Relaxed structures: FePt2Ni5

The amount of Pd in FePt2Ni5 was varied, by putting it in place of one Ni atom (next to 8 Ni and 4 Pt) in cells of 32, 16 and 8 atoms. In each cell the atoms and the lattice relaxed.

Pd substituting for Ni (next to 8 Ni and 4 Pt) in FePt2Ni5 (P4/mmm), 5% Pd, spin-polarized, relaxed in PBEsol (VASP):
{"group": "I4/mmm", "cell": {"a": 7.282, "c": 14.379}, "sites": [["Fe", "4c", 0, 0.5, 0], ["Fe", "4d", 0, 0.5, 0.25], ["Ni", "2b", 0, 0, 0.5], ["Ni", "4e", 0, 0, 0.2479], ["Ni", "16n", 0, 0.2493, 0.3739], ["Ni", "16n", 0, 0.2574, 0.1257], ["Pd", "2a", 0, 0, 0], ["Pt", "8f", 0.25, 0.25, 0.25], ["Pt", "8h", 0.2444, 0.2444, 0.5]]}

Pd substituting for Ni (next to 8 Ni and 4 Pt) in FePt2Ni5 (P4/mmm), 10% Pd, spin-polarized, relaxed in PBEsol (VASP):
{"group": "I4/mmm", "cell": {"a": 7.325, "c": 7.189}, "sites": [["Fe", "4c", 0, 0.5, 0], ["Ni", "2b", 0, 0, 0.5], ["Ni", "16n", 0, 0.256, 0.2492], ["Pd", "2a", 0, 0, 0], ["Pt", "8h", 0.2439, 0.2439, 0.5]]}

Pd substituting for Ni (next to 8 Ni and 4 Pt) in FePt2Ni5 (P4/mmm), 20% Pd, spin-polarized, relaxed in PBEsol (VASP):
{"group": "P4/mmm", "cell": {"a": 5.269, "c": 3.547}, "sites": [["Fe", "1c", 0.5, 0.5, 0], ["Ni", "4k", 0.261, 0.261, 0.5], ["Pd", "1a", 0, 0, 0], ["Pt", "2f", 0, 0.5, 0]]}
